Relaxed structures: Ba3La6CoCu2

In Ba3La6CoCu2, every Cu atom was replaced by Fe, Ni, Ru or Ir. Each began in the structure of Ba3La6CoCu2, and the atoms and the lattice relaxed within its symmetry.

Ba3La6CoCu2 (P-31m), relaxed in r2SCAN:
{"group": "P-31m", "cell": {"a": 7.402, "c": 9.87}, "sites": [["Ba", "1a", 0, 0, 0], ["Ba", "2c", "1/3", "2/3", 0], ["Co", "1b", 0, 0, 0.5], ["Cu", "2d", "1/3", "2/3", 0.5], ["La", "6k", 0, 0.3131, 0.6518]]}

Ba3La6CoCu2 (P-31m), relaxed in HSE06:
{"group": "P-31m", "cell": {"a": 7.476, "c": 9.992}, "sites": [["Ba", "1a", 0, 0, 0], ["Ba", "2c", "1/3", "2/3", 0], ["Co", "1b", 0, 0, 0.5], ["Cu", "2d", "1/3", "2/3", 0.5], ["La", "6k", 0, 0.3098, 0.65]]}

Ba3La6Fe2Co (P-31m), relaxed in PBEsol:
{"group": "P-31m", "cell": {"a": 7.016, "c": 9.476}, "sites": [["Ba", "1a", 0, 0, 0], ["Ba", "2c", "1/3", "2/3", 0], ["Co", "1b", 0, 0, 0.5], ["Fe", "2d", "1/3", "2/3", 0.5], ["La", "6k", 0, 0.338, 0.6477]]}

Ba3La6Fe2Co (P-31m), relaxed in HSE06:
{"group": "P-31m", "cell": {"a": 7.195, "c": 9.921}, "sites": [["Ba", "1a", 0, 0, 0], ["Ba", "2c", "1/3", "2/3", 0], ["Co", "1b", 0, 0, 0.5], ["Fe", "2d", "1/3", "2/3", 0.5], ["La", "6k", 0, 0.3389, 0.641]]}

Ba3La6CoNi2 (P-31m), relaxed in PBEsol:
{"group": "P-31m", "cell": {"a": 7.116, "c": 9.631}, "sites": [["Ba", "1a", 0, 0, 0], ["Ba", "2c", "1/3", "2/3", 0], ["Co", "1b", 0, 0, 0.5], ["La", "6k", 0, 0.3261, 0.6493], ["Ni", "2d", "1/3", "2/3", 0.5]]}

Ba3La6CoNi2 (P-31m), relaxed in HSE06:
{"group": "P-31m", "cell": {"a": 7.284, "c": 10.094}, "sites": [["Ba", "1a", 0, 0, 0], ["Ba", "2c", "1/3", "2/3", 0], ["Co", "1b", 0, 0, 0.5], ["La", "6k", 0, 0.3244, 0.6437], ["Ni", "2d", "1/3", "2/3", 0.5]]}

Ba3La6CoRu2 (P-31m), relaxed in PBEsol:
{"group": "P-31m", "cell": {"a": 7.149, "c": 9.629}, "sites": [["Ba", "1a", 0, 0, 0], ["Ba", "2c", "1/3", "2/3", 0], ["Co", "1b", 0, 0, 0.5], ["La", "6k", 0, 0.3289, 0.6496], ["Ru", "2d", "1/3", "2/3", 0.5]]}

Ba3La6CoRu2 (P-31m), relaxed in HSE06:
{"group": "P-31m", "cell": {"a": 7.304, "c": 10.08}, "sites": [["Ba", "1a", 0, 0, 0], ["Ba", "2c", "1/3", "2/3", 0], ["Co", "1b", 0, 0, 0.5], ["La", "6k", 0, 0.3304, 0.6429], ["Ru", "2d", "1/3", "2/3", 0.5]]}

Ba3La6CoIr2 (P-31m), relaxed in PBEsol:
{"group": "P-31m", "cell": {"a": 7.229, "c": 9.733}, "sites": [["Ba", "1a", 0, 0, 0], ["Ba", "2c", "1/3", "2/3", 0], ["Co", "1b", 0, 0, 0.5], ["Ir", "2d", "1/3", "2/3", 0.5], ["La", "6k", 0, 0.324, 0.6488]]}

Ba3La6CoIr2 (P-31m), relaxed in HSE06:
{"group": "P-31m", "cell": {"a": 7.366, "c": 10.166}, "sites": [["Ba", "1a", 0, 0, 0], ["Ba", "2c", "1/3", "2/3", 0], ["Co", "1b", 0, 0, 0.5], ["Ir", "2d", "1/3", "2/3", 0.5], ["La", "6k", 0, 0.3251, 0.6425]]}
